Computed properties of LaNi7O12 (Im-3)

This crystal was built from LuNi7O12 (Im-3) by replacing Lu by La.

How was it computed?
VASP relaxed the cell in r2SCAN, with PBE PAW potentials (O, Ni, La), a 520 eV cutoff, Gaussian smearing of 0.1 eV. A copy was also relaxed with PBEsol (VASP), the machine-learned potential CHGNet 0.3.0 and N12 (VASP).

Computing times, on virtual CPUs of a shared Intel Xeon server
Method | k-points | One run
r2SCAN (VASP) | 7×7×7 | not given
PBEsol (VASP) | 7×7×7 | not given
N12 (VASP) | 7×7×7 | not given
HSE06 (VASP) | 4×4×4 | not given
CHGNet 0.3.0 | n/a | 1.1 s on 1 CPU
PBEsol+DMFT (w2dynamics) | 8×8×8 | 21 min on 8 CPUs
One run is the wall time to compute the 20-atom cell from scratch, at fixed geometry with those k-points, plus any analysis of its bands, orbitals and charges, which differs between methods. DMFT's k-points and times are for primitive cells, which can have fewer atoms, and one run covers its bands and all the iterations of its loop.

r2SCAN tends to overstate a metal's moments. N12 is a nonseparable gradient functional of the Minnesota family, fitted to molecules and solids. The density of states is a broadened average over interpolated bands, and can be 20% or more from the value at the Fermi level itself. Bulk LaNi7O12 was computed with parallel spins. At its relaxed geometry under PBEsol, one antiparallel start ends within 15 meV per magnetic atom, so the true order is left open. That test may not hold for r2SCAN, which finds much larger moments.

Where are the atoms?
The crystal is cubic, Im-3 (No. 204), with a = 7.209 Å. Its sites are O 24g (0, 0.313, 0.178); Ni 6b (0, 0, 1/2), 8c (1/4, 1/4, 1/4); La 2a (0, 0, 0).

What does the calculation predict?
Property | Method and value
Formation energy (eV/atom) | r2SCAN gives −1.421
Spin moment per atom (μB) | r2SCAN gives 0.35, PBEsol gives 0.20, N12 gives 0.18
Volume per atom (Å³) | r2SCAN gives 9.37, CHGNet 0.3.0 gives 9.79
Bulk modulus (GPa) | CHGNet 0.3.0 gives 145
Density of states within 0.4 eV of E_F (states/eV per atom) | r2SCAN gives 0.26, PBEsol gives 0.69, N12 gives 0.66

It has no band gap in r2SCAN, and the states at the Fermi level are mainly Ni d and O p. Dynamical mean-field theory (PBEsol+DMFT in w2dynamics; U = 8.9 eV and J = 0.93 eV on Ni d; a static U of 8 eV on O p; no 4f states) describes the paramagnet at 600 K. Such results depend on U and J, and some true Mott insulators stay metals. The paramagnet is a metal whose carriers scatter off the localised d electrons of Ni, so no mass enhancement is given. It has unscreened d moments of up to 1.1 μB. These are doubtful, since the loop parted the Ni sites' d counts by 0.4 electrons, which may be an artefact of its fixed density.

What is known of its stability?
At 0 K, CHGNet 0.3.0 finds no imaginary vibration at the zone centre.